Relaxed structures: BaSrGa4O8

One point defect at a time was put into BaSrGa4O8: O vacancy (2-fold site); O vacancy (4-fold site); Ga vacancy. The perfect cell has 42 atoms. Its lattice was held, and the atoms relaxed.

BaSrGa4O8 (P-31m), relaxed in r2SCAN:
{"group": "P-31m", "cell": {"a": 5.382, "c": 8.128}, "sites": [["Ba", "1a", 0, 0, 0], ["Ga", "4h", "1/3", "2/3", 0.2246], ["O", "2c", "1/3", "2/3", 0], ["O", "6k", 0, 0.345, 0.2909], ["Sr", "1b", 0, 0, 0.5]]}

BaSrGa4O8 (P-31m), relaxed in r2SCAN+rVV10:
{"group": "P-31m", "cell": {"a": 5.365, "c": 8.089}, "sites": [["Ba", "1a", 0, 0, 0], ["Ga", "4h", "1/3", "2/3", 0.2254], ["O", "2c", "1/3", "2/3", 0], ["O", "6k", 0, 0.3439, 0.2917], ["Sr", "1b", 0, 0, 0.5]]}

A neutral O vacancy (2-fold site) in BaSrGa4O8 (P-31m), 42-atom cell, relaxed in r2SCAN:
{"group": "R32", "cell": {"a": 9.323, "c": 24.384}, "sites": [["Ba", "9e", 0, 0.6445, 0.5], ["Ga", "6c", 0, 0, 0.0919], ["Ga", "6c", 0, 0, 0.2436], ["Ga", "6c", 0, 0, 0.4448], ["Ga", "18f", 0.0008, 0.3277, 0.5746], ["O", "6c", 0, 0, 0.1679], ["O", "9e", 0, 0.3489, 0.5], ["O", "18f", 0.0924, 0.2166, 0.7329], ["O", "18f", 0.1037, 0.8914, 0.4121], ["O", "18f", 0.106, 0.2192, 0.0701], ["Sr", "9d", 0, 0.6587, 0]]}

A neutral O vacancy (2-fold site) in BaSrGa4O8 (P-31m), 42-atom cell, relaxed in PBEsol:
{"group": "R32", "cell": {"a": 9.29, "c": 24.383}, "sites": [["Ba", "9e", 0, 0.6434, 0.5], ["Ga", "6c", 0, 0, 0.0921], ["Ga", "6c", 0, 0, 0.2439], ["Ga", "6c", 0, 0, 0.4452], ["Ga", "18f", 0.0008, 0.3275, 0.5746], ["O", "6c", 0, 0, 0.1681], ["O", "9e", 0, 0.3527, 0.5], ["O", "18f", 0.0942, 0.2178, 0.7322], ["O", "18f", 0.102, 0.8883, 0.4124], ["O", "18f", 0.1091, 0.2206, 0.0702], ["Sr", "9d", 0, 0.6588, 0]]}

A neutral O vacancy (2-fold site) in BaSrGa4O8 (P-31m), 42-atom cell, relaxed in r2SCAN+rVV10:
{"group": "R32", "cell": {"a": 9.292, "c": 24.266}, "sites": [["Ba", "9d", 0, 0.6445, 0], ["Ga", "6c", 0, 0, 0.055], ["Ga", "6c", 0, 0, 0.2562], ["Ga", "6c", 0, 0, 0.4084], ["Ga", "18f", 0.0011, 0.3273, 0.0749], ["O", "6c", 0, 0, 0.3321], ["O", "9d", 0, 0.3482, 0], ["O", "18f", 0.0923, 0.2168, 0.2324], ["O", "18f", 0.1027, 0.8904, 0.912], ["O", "18f", 0.1073, 0.2198, 0.5699], ["Sr", "9e", 0, 0.6575, 0.5]]}

A neutral O vacancy (4-fold site) in BaSrGa4O8 (P-31m), 42-atom cell, relaxed in r2SCAN:
41
Lattice="-8.0737 4.6614 0 -8.0737 -4.6614 0 5.3825 0 8.1281" pbc="T T T"
O -5.319 -3.037 0.026
O -8.061 -1.515 0.022
Ba -10.722 0 0.001
Ba -5.4 0 0.023
O -8.061 1.515 0.022
O -5.319 3.037 0.026
Ga -2.719 -1.562 1.787
Ga -2.719 1.562 1.787
Ga -5.379 -3.367 1.851
Ga -8.025 -1.602 1.853
Ga -8.025 1.602 1.853
Ga -5.379 3.367 1.851
O -9.018 -3.086 2.347
O -11.646 -1.571 2.324
O -3.574 0 2.299
O -11.646 1.571 2.324
O -9.018 3.086 2.347
O -6.291 -1.826 2.44
O -8.742 0 2.448
O -6.291 1.826 2.44
Sr -10.705 0 4.038
Sr -5.433 0 4.03
Sr -0.086 0 4.102
O 3.478 0 5.673
O -1.786 -3.061 5.801
O -4.468 -1.596 5.756
O 0.891 -1.604 5.763
O -7.257 0 5.776
O -1.885 0 5.757
O -4.468 1.596 5.756
O 0.891 1.604 5.763
O -1.786 3.061 5.801
Ga -5.41 -3.103 6.256
Ga -2.712 -1.554 6.323
Ga -8.09 -1.546 6.339
Ga -8.09 1.546 6.339
Ga -2.712 1.554 6.323
Ga -5.41 3.103 6.256
Ba 5.208 0 8.039
O -5.284 -3.149 8.084
O -5.284 3.149 8.084

A neutral O vacancy (4-fold site) in BaSrGa4O8 (P-31m), 42-atom cell, relaxed in PBEsol:
41
Lattice="-8.0452 4.6449 0 -8.0452 -4.6449 0 5.3634 0 8.1277" pbc="T T T"
O -13.198 -1.612 0.027
O -7.877 -1.507 0.018
Ba -5.464 0 0.015
O -7.877 1.507 0.018
O -13.198 1.612 0.027
Ga -8.014 -1.599 1.848
Ga -2.725 -1.559 1.775
Ga -8.014 1.599 1.848
Ga -2.725 1.559 1.775
Ga -5.372 -3.351 1.852
Ga -5.372 3.351 1.852
O -3.617 0 2.247
O -8.992 -3.09 2.356
O -11.609 -1.558 2.352
O -8.769 0 2.415
O -11.609 1.558 2.352
O -8.992 3.09 2.356
O -6.277 -1.813 2.458
O -6.277 1.813 2.458
Sr -10.677 0 4.043
Sr -5.419 0 4.025
Sr -0.099 0 4.103
O -7.25 0 5.741
O -1.903 0 5.715
O 3.456 0 5.657
O -1.81 -3.076 5.819
O -4.486 -1.564 5.765
O 0.855 -1.571 5.778
O -4.486 1.564 5.765
O 0.855 1.571 5.778
O -1.81 3.076 5.819
Ga -5.411 -3.092 6.262
Ga -8.08 -1.541 6.346
Ga -2.726 -1.547 6.326
Ga -8.08 1.541 6.346
Ga -2.726 1.547 6.326
Ga -5.411 3.092 6.262
Ba 5.156 0 8.038
O -5.143 -3.109 8.081
Ba -5.417 0 8.125
O -5.143 3.109 8.081

A neutral O vacancy (4-fold site) in BaSrGa4O8 (P-31m), 42-atom cell, relaxed in r2SCAN+rVV10:
41
Lattice="-8.0475 4.6462 0 -8.0475 -4.6462 0 5.365 0 8.0886" pbc="T T T"
O -5.328 -3.021 0.033
O -8.046 -1.506 0.021
Ba -10.676 0 0.001
Ba -5.373 0 0.018
O -8.046 1.506 0.021
O -5.328 3.021 0.033
Ga -7.998 -1.598 1.849
Ga -2.712 -1.556 1.782
Ga -7.998 1.598 1.849
Ga -2.712 1.556 1.782
Ga -5.365 -3.359 1.854
Ga -5.365 3.359 1.854
O -8.986 -3.083 2.337
O -11.606 -1.561 2.315
O -3.571 0 2.293
O -11.606 1.561 2.315
O -8.986 3.083 2.337
O -6.27 -1.822 2.446
O -8.713 0 2.447
O -6.27 1.822 2.446
Sr -10.669 0 4.018
Sr -5.42 0 4.009
Sr -0.066 0 4.072
O 3.472 0 5.634
O -4.451 -1.585 5.717
O 0.886 -1.596 5.73
O -1.863 0 5.723
O -4.451 1.585 5.717
O 0.886 1.596 5.73
O -1.781 -3.057 5.766
O -7.219 0 5.758
O -1.781 3.057 5.766
Ga -5.389 -3.091 6.216
Ga -5.389 3.091 6.216
Ga -8.063 -1.541 6.308
Ga -2.698 -1.548 6.283
Ga -8.063 1.541 6.308
Ga -2.698 1.548 6.283
O -5.277 -3.137 8.042
Ba 5.202 0 8
O -5.277 3.137 8.042

A neutral Ga vacancy in BaSrGa4O8 (P-31m), 42-atom cell, spin-polarized, relaxed in r2SCAN:
{"group": "R3", "cell": {"a": 9.323, "c": 24.384}, "sites": [["Ba", "9b", 0.0002, 0.6947, 0.3362], ["Ga", "3a", 0, 0, 0.0743], ["Ga", "3a", 0, 0, 0.2511], ["Ga", "3a", 0, 0, 0.595], ["Ga", "3a", 0, 0, 0.7433], ["Ga", "3a", 0, 0, 0.9263], ["Ga", "9b", 0.0002, 0.3307, 0.5914], ["Ga", "9b", 0.0062, 0.3338, 0.7407], ["O", "3a", 0, 0, 0.0002], ["O", "3a", 0, 0, 0.3271], ["O", "3a", 0, 0, 0.6693], ["O", "9b", 0.0084, 0.3145, 0.3329], ["O", "9b", 0.0987, 0.217, 0.9035], ["O", "9b", 0.099, 0.2192, 0.231], ["O", "9b", 0.1072, 0.2181, 0.5729], ["O", "9b", 0.2049, 0.7916, 0.0975], ["O", "9b", 0.2123, 0.4499, 0.4328], ["O", "9b", 0.219, 0.7729, 0.7608], ["Sr", "9b", 0.0107, 0.6705, 0.5021]]}

A neutral Ga vacancy in BaSrGa4O8 (P-31m), 42-atom cell, spin-polarized, relaxed in PBEsol:
{"group": "R3", "cell": {"a": 9.29, "c": 24.383}, "sites": [["Ba", "9b", 0.0294, 0.6679, 0.0038], ["Ga", "3a", 0, 0, 0.0746], ["Ga", "3a", 0, 0, 0.2501], ["Ga", "3a", 0, 0, 0.5953], ["Ga", "3a", 0, 0, 0.7444], ["Ga", "3a", 0, 0, 0.9263], ["Ga", "9b", 0.0027, 0.3354, 0.2579], ["Ga", "9b", 0.0038, 0.3354, 0.7414], ["O", "3a", 0, 0, 0.0003], ["O", "3a", 0, 0, 0.3268], ["O", "3a", 0, 0, 0.6699], ["O", "9b", 0.0155, 0.3117, 0.3329], ["O", "9b", 0.1004, 0.2199, 0.23], ["O", "9b", 0.1026, 0.2191, 0.9041], ["O", "9b", 0.109, 0.2191, 0.5731], ["O", "9b", 0.1966, 0.7887, 0.0959], ["O", "9b", 0.212, 0.4486, 0.4336], ["O", "9b", 0.2162, 0.7721, 0.7603], ["Sr", "9b", 0.0096, 0.6715, 0.5016]]}

A neutral Ga vacancy in BaSrGa4O8 (P-31m), 42-atom cell, spin-polarized, relaxed in r2SCAN+rVV10:
{"group": "R3", "cell": {"a": 9.292, "c": 24.266}, "sites": [["Ba", "9b", 0.0258, 0.6676, 0.6641], ["Ga", "3a", 0, 0, 0.0813], ["Ga", "3a", 0, 0, 0.2585], ["Ga", "3a", 0, 0, 0.4072], ["Ga", "3a", 0, 0, 0.5899], ["Ga", "3a", 0, 0, 0.7389], ["Ga", "9b", 0.0002, 0.3381, 0.9258], ["Ga", "9b", 0.0027, 0.3357, 0.4089], ["O", "3a", 0, 0, 0.0048], ["O", "3a", 0, 0, 0.333], ["O", "3a", 0, 0, 0.6643], ["O", "9b", 0.0257, 0.3506, 0.6672], ["O", "9b", 0.0844, 0.5445, 0.5695], ["O", "9b", 0.0972, 0.2173, 0.5671], ["O", "9b", 0.1075, 0.8866, 0.2386], ["O", "9b", 0.214, 0.4474, 0.7687], ["O", "9b", 0.2159, 0.4492, 0.0966], ["O", "9b", 0.2184, 0.1077, 0.761], ["Sr", "9b", 0.0035, 0.6767, 0.4981]]}
